Trigonal Sr2AuCu from first principles

The starting structure is a calculated one from the Alexandria database (agm005622235).

How was it computed?
r2SCAN: meta-GGA DFT (our DFT code), gave the structure
PBEsol: plane-wave DFT (our DFT code), relaxed for itself

Computing times, on virtual CPUs of a shared AMD EPYC server
Method | k-points | One run
r2SCAN (our DFT code) | 10×10×10 | 71 s on 1 CPU
PBEsol (our DFT code) | 10×10×10 | 52 s on 1 CPU
rSCAN (VASP) | 10×10×10 | not given
HSE06 (our DFT code) | 8×8×8 | 58 s on 8 CPUs
One run is the wall time to compute the 4-atom cell from scratch, at fixed geometry with those k-points, plus any analysis of its bands, orbitals and charges, which differs between methods.

The plasma energy is the unscreened one, from the bands' slopes on the Fermi surface, which was sampled on a fine grid of its own, and not on the k-mesh. It is not the plasmon's energy, which is shifted by transitions between bands. Among metals that have been measured, Drude fits to optical data mostly come within 10% of such values for simple and noble metals. They are up to about 40% lower for transition metals and their compounds, and lower still for strongly correlated ones. The mean over directions is a root mean square. Spin-orbit coupling can matter with Au: in tests on metals with 5d elements, it lowered the plasma energy by 5% typically and 17% at most. The resistivity is only the part that phonons cause in a perfect, ordered crystal, by the Boltzmann equation with harmonic phonons and no thermal expansion. In tests, half of 74 compounds measured 1.1 to 2 times r2SCAN's value, or 1.2 to 2.1 times PBEsol's, in part from their defects. A quarter measured more, carbides often several times as much, and a few about a third less than was computed. Spin-orbit coupling is left out, and can matter with Au: in tests with Ta, W, Re, Ir and Pt, leaving it out put the resistivity 4 to 36% low. The mean over directions is the inverse of the mean conductivity, and is near a polycrystal's value.

Where are the atoms?
The crystal is trigonal (R3m). Its primitive cell in POSCAR format:
Sr2AuCu
1.0
-4.4813 0 0
2.2406 -3.8809 0
2.2406 1.2936 7.7054
Cu Sr Au
1 2 1
Direct
0.1627 0.5813 0.744
0.9978 0.9989 0.9966
0.6591 0.8296 0.4887
0.4944 0.2472 0.7417

What does the calculation predict?
Property | Method and value
Formation energy (eV/atom) | r2SCAN gives −0.422, PBEsol gives −0.369
Volume per atom (Å³) | r2SCAN gives 33.50, PBEsol gives 32.22
Resistivity from phonons at 300 K (mean over directions), in μΩ cm | r2SCAN gives 12.9, PBEsol gives 14.0
Drude plasma energy (mean over directions), in eV | r2SCAN gives 3.87, PBEsol gives 3.73

It has no band gap in r2SCAN. It has none in HSE06 either.

What is known of its stability?
At 0 K, r2SCAN finds no imaginary vibration in a supercell of 256 atoms.